Hf4ZnIn3 (I4/mmm)

This crystal was modelled from Hf4AgIn3 (I4/mmm) by replacing Ag by Zn.

Method
r2SCAN: meta-GGA DFT (VASP), gave the structure
PBEsol: plane-wave DFT (GPAW), relaxed for itself
PET-OMat-S: machine-learned potential, relaxed for itself
BEEF-vdW: plane-wave DFT (VASP), relaxed for itself

Computing times, on virtual CPUs of a shared AMD EPYC server
Method | k-points | One run
r2SCAN (VASP) | 9×9×9 | not given
PBEsol (GPAW) | 9×9×9 | 4.4 min on 8 CPUs
BEEF-vdW (VASP) | 9×9×9 | not given
PET-OMat-S | n/a | under 1 s on 1 CPU
One run is the wall time to compute the 8-atom cell from scratch, at fixed geometry with those k-points, plus any analysis of its bands, orbitals and charges, which differs between methods.

BEEF-vdW is a GGA with nonlocal correlation for dispersion forces, fitted with surface chemistry in mind. The density of states is a broadened average over interpolated bands, and can be 20% or more from the value at the Fermi level itself.

Structure
The crystal is tetragonal (I4/mmm). Its primitive cell in extended XYZ format, in Å:
8
Lattice="0 -4.3338 0 0 0 -4.3338 8.6882 -2.1669 2.1669" pbc="T T T"
Zn 0 0 0
In 0 -2.167 -2.167
In 4.34 -2.167 -2.167
In 4.349 -4.334 0
Hf 6.602 -4.334 -2.167
Hf 2.086 -2.167 0
Hf 6.602 -2.167 0
Hf 2.086 -4.334 -2.167

Properties
Property | Method and value
Formation energy (eV/atom) | r2SCAN gives −0.223, PBEsol gives −0.223, PET-OMat-S gives −0.152, BEEF-vdW gives −0.103
Volume per atom (Å³) | r2SCAN gives 20.40, PBEsol gives 19.92, PET-OMat-S gives 20.79, BEEF-vdW gives 21.00
Bulk modulus (GPa) | PET-OMat-S gives 99
Density of states at E_F (states/eV per atom) | r2SCAN gives 0.62, PBEsol gives 0.69, BEEF-vdW gives 0.73

It has no band gap in r2SCAN, and the states at the Fermi level are mainly Hf d.

Stability
At 0 K, PET-OMat-S finds no imaginary vibration in a supercell of 32 atoms.